Orthorhombic YHf2V from first principles

The starting structure is that of HfZr (P-6m2), with Zr replaced by equal parts of Y and V in one ordered arrangement.

We optimised the atoms and lattice with plane-wave PBE in VASP, keeping the symmetry. We then ran all-electron LDA (VWN) (FLEUR) on the result. For comparison we relaxed it with the machine-learned potential PET-OMat-S.

Computing times, on virtual CPUs of a shared server
Method | k-points | One run
PBE (VASP) | 11×8×7 | not given
LDA (VWN) (FLEUR) | 11×8×7 | 11 min on 4 CPUs
PET-OMat-S | n/a | under 1 s on 1 CPU
One run is the wall time to compute the 4-atom cell from scratch, at fixed geometry with those k-points, plus any analysis of its bands, orbitals and charges, which differs between methods.

A machine-learned potential finds that this structure, once disturbed, distorts and gains at least 102 meV per atom. The density of states is a broadened average over interpolated bands, and can be 20% or more from the value at the Fermi level itself. The Fermi velocity is from interpolated bands, which at times puts it 10 to 20% too low. Bulk YHf2V was computed with parallel spins. At its relaxed geometry under PBE, one antiparallel start ends about 50 meV per magnetic atom higher, and no other order was tried.

{"space_group": "Pmm2 (No. 25)", "abc_angstrom": [3.324, 4.906, 5.498], "angles": [90, 90, 90], "sites": [["V", "1a", 0, 0, 0.0012], ["Y", "1c", 0.5, 0, 0.5076], ["Hf", "1d", 0.5, 0.5, 0.1391], ["Hf", "1b", 0, 0.5, 0.6855]]}

Formation energy (eV/atom): PBE gives 0.308, PET-OMat-S gives 0.344
Spin moment per atom (μB): PBE gives 0.36, LDA (VWN) gives 0.28
Volume per atom (Å³): PBE gives 22.41, PET-OMat-S gives 22.42
Density of states at E_F (states/eV per atom): PBE gives 1.11, LDA (VWN) gives 1.20
Mean Fermi velocity (10⁵ m/s): PBE gives 2.2, LDA (VWN) gives 2.1

It has no band gap in PBE, and the states at the Fermi level are mainly V d and Hf d.

At 0 K, PET-OMat-S finds it unstable against strain. In PBE it is unstable against its elements.